Relaxed structures: Mo2RhCo

In Mo2RhCo, a fraction x of the Mo atoms was replaced by Ta. Every composition used one cell of 8 atoms with 4 of these sites, and the atoms and the lattice relaxed.

Mo2RhCo (Pmmm), relaxed in PBEsol (our DFT code):
{"group": "Pmmm", "cell": {"a": 2.676, "b": 3.769, "c": 5.324}, "sites": [["Co", "1f", 0.5, 0.5, 0], ["Mo", "2q", 0, 0, 0.2402], ["Rh", "1h", 0.5, 0.5, 0.5]]}

Mo2RhCo (Pmmm), relaxed in optB88-vdW (VASP):
{"group": "Pmmm", "cell": {"a": 2.706, "b": 3.808, "c": 5.382}, "sites": [["Co", "1f", 0.5, 0.5, 0], ["Mo", "2q", 0, 0, 0.2389], ["Rh", "1h", 0.5, 0.5, 0.5]]}

Mo2RhCo (Pmmm), relaxed in GAM (VASP):
{"group": "Pmmm", "cell": {"a": 2.706, "b": 3.806, "c": 5.391}, "sites": [["Co", "1f", 0.5, 0.5, 0], ["Mo", "2q", 0, 0, 0.2413], ["Rh", "1h", 0.5, 0.5, 0.5]]}

Mo2RhCo (Pmmm), relaxed in HSE06 (our DFT code):
{"group": "Pmmm", "cell": {"a": 2.667, "b": 3.784, "c": 5.317}, "sites": [["Co", "1f", 0.5, 0.5, 0], ["Mo", "2q", 0, 0, 0.2392], ["Rh", "1h", 0.5, 0.5, 0.5]]}

TaMo3Rh2Co2 (Fmm2), relaxed in GAM (VASP):
{"group": "Fmm2", "cell": {"a": 5.471, "b": 7.596, "c": 10.92}, "sites": [["Co", "8b", 0.25, 0.25, 0.0019], ["Mo", "4a", 0, 0, 0.1248], ["Mo", "4a", 0, 0, 0.3796], ["Mo", "4a", 0, 0, 0.6166], ["Rh", "8b", 0.25, 0.25, 0.2483], ["Ta", "4a", 0, 0, 0.8786]]}

TaMoRhCo (Fmmm), relaxed in optB88-vdW (VASP):
{"group": "Fmmm", "cell": {"a": 5.514, "b": 7.592, "c": 11.038}, "sites": [["Co", "8f", 0.25, 0.25, 0.25], ["Mo", "8i", 0, 0, 0.3761], ["Rh", "8e", 0.25, 0.25, 0], ["Ta", "8i", 0, 0, 0.1342]]}

TaMoRhCo (Fmmm), relaxed in GAM (VASP):
{"group": "Fmmm", "cell": {"a": 5.529, "b": 7.566, "c": 11.074}, "sites": [["Co", "8f", 0.25, 0.25, 0.25], ["Mo", "8i", 0, 0, 0.3757], ["Rh", "8e", 0.25, 0.25, 0], ["Ta", "8i", 0, 0, 0.133]]}

TaMoRhCo (Fmmm), relaxed in r2SCAN (our DFT code):
{"group": "Fmmm", "cell": {"a": 5.482, "b": 7.545, "c": 10.977}, "sites": [["Co", "8f", 0.25, 0.25, 0.25], ["Mo", "8i", 0, 0, 0.376], ["Rh", "8e", 0.25, 0.25, 0], ["Ta", "8i", 0, 0, 0.134]]}

TaMoRhCo (Fmmm), relaxed in HSE06 (our DFT code):
{"group": "Fmmm", "cell": {"a": 5.435, "b": 7.549, "c": 10.949}, "sites": [["Co", "8f", 0.25, 0.25, 0.25], ["Mo", "8i", 0, 0, 0.3778], ["Rh", "8e", 0.25, 0.25, 0], ["Ta", "8i", 0, 0, 0.135]]}

Ta3MoRh2Co2 (Fmm2), relaxed in GAM (VASP):
{"group": "Fmm2", "cell": {"a": 5.629, "b": 7.483, "c": 11.231}, "sites": [["Co", "8b", 0.25, 0.25, 0.0011], ["Mo", "4a", 0, 0, 0.1206], ["Rh", "8b", 0.25, 0.25, 0.249], ["Ta", "4a", 0, 0, 0.373], ["Ta", "4a", 0, 0, 0.6212], ["Ta", "4a", 0, 0, 0.8849]]}

Ta3MoRh2Co2 (Fmm2), relaxed in r2SCAN (our DFT code):
{"group": "Fmm2", "cell": {"a": 5.57, "b": 7.481, "c": 11.124}, "sites": [["Co", "8b", 0.25, 0.25, 0.0013], ["Mo", "4a", 0, 0, 0.1197], ["Rh", "8b", 0.25, 0.25, 0.2491], ["Ta", "4a", 0, 0, 0.3716], ["Ta", "4a", 0, 0, 0.6211], ["Ta", "4a", 0, 0, 0.8869]]}

Ta2RhCo (Pmmm), relaxed in PBEsol (our DFT code):
{"group": "Pmmm", "cell": {"a": 2.812, "b": 3.69, "c": 5.612}, "sites": [["Co", "1f", 0.5, 0.5, 0], ["Rh", "1h", 0.5, 0.5, 0.5], ["Ta", "2q", 0, 0, 0.2422]]}

Ta2RhCo (Pmmm), relaxed in optB88-vdW (VASP):
{"group": "Pmmm", "cell": {"a": 2.842, "b": 3.731, "c": 5.67}, "sites": [["Co", "1f", 0.5, 0.5, 0], ["Rh", "1h", 0.5, 0.5, 0.5], ["Ta", "2q", 0, 0, 0.2418]]}

Ta2RhCo (Pmmm), relaxed in GAM (VASP):
{"group": "Pmmm", "cell": {"a": 2.864, "b": 3.685, "c": 5.72}, "sites": [["Co", "1f", 0.5, 0.5, 0], ["Rh", "1h", 0.5, 0.5, 0.5], ["Ta", "2q", 0, 0, 0.2421]]}

Ta2RhCo (Pmmm), relaxed in r2SCAN (our DFT code):
{"group": "Pmmm", "cell": {"a": 2.829, "b": 3.701, "c": 5.644}, "sites": [["Co", "1f", 0.5, 0.5, 0], ["Rh", "1h", 0.5, 0.5, 0.5], ["Ta", "2q", 0, 0, 0.2417]]}
